Computed properties of Y4Zn2Al (R-3m)

Y4Zn2Al was modelled from Ca4Zn2Al (R-3m) by replacing Ca by Y.

Our DFT code relaxed the cell in r2SCAN, with our DFT code's soft PAW datasets, plane waves to 500 eV, Gaussian smearing of 0.1 eV. A copy was also relaxed with the hybrid HSE06 (our DFT code) and PBEsol (our DFT code).

Computing times, on virtual CPUs of a shared AMD EPYC server
Method | k-points | One run
r2SCAN (our DFT code) | 9×9×9 | 77 s on 1 CPU
r2SCAN (GPAW) | 9×9×9 | not given
PBEsol (our DFT code) | 9×9×9 | 41 s on 1 CPU
r2SCAN+SOC (our DFT code) | 9×9×9 | 2.3 min on 2 CPUs
HSE06 (our DFT code) | 7×7×7 | 51 s on 8 CPUs
One run is the wall time to compute the 7-atom cell from scratch, at fixed geometry with those k-points, plus any analysis of its bands, orbitals and charges, which differs between methods.

HSE06 tends to make a metal's bands too wide and its moments too large, so a GGA is often nearer to measurement. The density of states is a broadened average over interpolated bands, and can be 20% or more from the value at the Fermi level itself.

The crystal is trigonal (R-3m). Its primitive cell in JSON:
{"lattice_angstrom": [[-2.5025, 4.3344, 0.0], [2.5025, 4.3344, 0.0], [2.5025, -1.4448, -8.1019]], "species": ["Al", "Y", "Y", "Y", "Y", "Zn", "Zn"], "fractional": [[0.0, 0.0, 0.0], [0.7425, 0.1288, 0.6137], [0.2575, 0.8712, 0.3863], [0.2376, 0.3812, 0.8564], [0.7624, 0.6188, 0.1436], [0.4914, 0.2543, 0.2371], [0.5086, 0.7457, 0.7629]]}

Property | r2SCAN | HSE06 | PBEsol
Formation energy (eV/atom) | −0.263 | −0.261 | −0.229
Volume per atom (Å³) | 25.11 | 25.59 | 24.10
Bulk modulus (GPa) | n/a | 49 | 52
Density of states at E_F (states/eV per atom) | 0.98 | 0.79 | 1.10
Shear modulus (GPa) | n/a | 26 | 25
Debye temperature from elasticity (K) | n/a | 261 | 254

It has no band gap in r2SCAN, and the states at the Fermi level are mainly Y d. It has none in HSE06 either.

At 0 K, PBEsol finds no imaginary vibration at the zone centre, though the machine-learned potential MACE-MPA-0 finds a vibration that is very soft or unstable.